Relaxed structures: Si6C5Ge

In Si6C5Ge, every Si atom was replaced by Sn or Pb. Each began in the structure of Si6C5Ge, and the atoms and the lattice relaxed within its symmetry.

Si6C5Ge (P3m1), unstable to distortion according to a learned potential, relaxed in rev-vdW-DF2 (VASP):
{"group": "P3m1", "cell": {"a": 3.063, "c": 18.315}, "sites": [["C", "1a", 0, 0, 0.4024], ["C", "1a", 0, 0, 0.8172], ["C", "1b", "1/3", "2/3", 0.679], ["C", "1c", "2/3", "1/3", 0.2643], ["C", "1c", "2/3", "1/3", 0.541], ["Ge", "1b", "1/3", "2/3", 0.0923], ["Si", "1a", 0, 0, 0.5058], ["Si", "1a", 0, 0, 0.9209], ["Si", "1b", "1/3", "2/3", 0.2291], ["Si", "1b", "1/3", "2/3", 0.7823], ["Si", "1c", "2/3", "1/3", 0.3675], ["Si", "1c", "2/3", "1/3", 0.6442]]}

Sn6C5Ge (P3m1), relaxed in rev-vdW-DF2 (VASP):
{"group": "P3m1", "cell": {"a": 3.644, "c": 18.815}, "sites": [["C", "1a", 0, 0, 0.3865], ["C", "1a", 0, 0, 0.8518], ["C", "1b", "1/3", "2/3", 0.6969], ["C", "1c", "2/3", "1/3", 0.2313], ["C", "1c", "2/3", "1/3", 0.542], ["Ge", "1b", "1/3", "2/3", 0.0492], ["Sn", "1a", 0, 0, 0.5041], ["Sn", "1a", 0, 0, 0.9691], ["Sn", "1b", "1/3", "2/3", 0.1936], ["Sn", "1b", "1/3", "2/3", 0.8138], ["Sn", "1c", "2/3", "1/3", 0.3491], ["Sn", "1c", "2/3", "1/3", 0.6589]]}

Pb6C5Ge (P3m1), unstable to distortion according to a learned potential, relaxed in rev-vdW-DF2 (VASP):
{"group": "P3m1", "cell": {"a": 3.829, "c": 19.756}, "sites": [["C", "1a", 0, 0, 0.3862], ["C", "1a", 0, 0, 0.8523], ["C", "1b", "1/3", "2/3", 0.6969], ["C", "1c", "2/3", "1/3", 0.2309], ["C", "1c", "2/3", "1/3", 0.5422], ["Ge", "1b", "1/3", "2/3", 0.0491], ["Pb", "1a", 0, 0, 0.5044], ["Pb", "1a", 0, 0, 0.9691], ["Pb", "1b", "1/3", "2/3", 0.1935], ["Pb", "1b", "1/3", "2/3", 0.8134], ["Pb", "1c", "2/3", "1/3", 0.3492], ["Pb", "1c", "2/3", "1/3", 0.6589]]}
